Relaxed structures: NbIr3

Films of NbIr3 with (111) faces were cut to different thicknesses. Each has the bulk's composition, and bare surfaces. The in-plane lattice was held at the bulk's, and all atoms relaxed.

The (111) surface of NbIr3 (Pm-3m), 4.5 Å film, relaxed in PBE (Quantum ESPRESSO):
8
Lattice="5.5443 0 0 -2.7722 4.8015 0 0 0 15.2639" pbc="T T F"
Nb 2.772 1.601 6.578
Ir 0 1.654 6.58
Ir -1.339 3.974 6.58
Ir 1.339 3.974 6.58
Ir 1.433 0.827 8.684
Ir 4.112 0.827 8.684
Ir 2.772 3.147 8.684
Nb 0 3.201 8.686

The (111) surface of NbIr3 (Pm-3m), 6.8 Å film, relaxed in PBE (Quantum ESPRESSO):
12
Lattice="5.5443 0 0 -2.7722 4.8015 0 0 0 17.5278" pbc="T T F"
Ir 0 1.637 6.573
Nb 2.772 1.601 6.552
Ir -1.354 3.983 6.573
Ir 1.354 3.983 6.573
Ir 1.386 0.8 8.764
Ir 4.158 0.8 8.764
Nb 0 3.201 8.764
Ir 2.772 3.201 8.764
Nb 0 0 10.975
Ir -1.354 2.419 10.954
Ir 1.354 2.419 10.954
Ir 0 4.765 10.954

The (111) surface of NbIr3 (Pm-3m), 9.1 Å film, relaxed in PBE (Quantum ESPRESSO):
16
Lattice="5.5443 0 0 -2.7722 4.8015 0 0 0 19.7917" pbc="T T F"
Ir 0 1.626 6.556
Nb 2.772 1.601 6.592
Ir -1.364 3.989 6.556
Ir 1.364 3.989 6.556
Nb 0 3.201 8.659
Ir 1.393 0.804 8.776
Ir 4.151 0.804 8.776
Ir 2.772 3.193 8.776
Ir 2.772 0.008 11.016
Ir 1.393 2.397 11.016
Ir 4.151 2.397 11.016
Nb 0 0 11.133
Ir 0 1.575 13.236
Nb 2.772 1.601 13.2
Ir -1.408 4.014 13.236
Ir 1.408 4.014 13.236
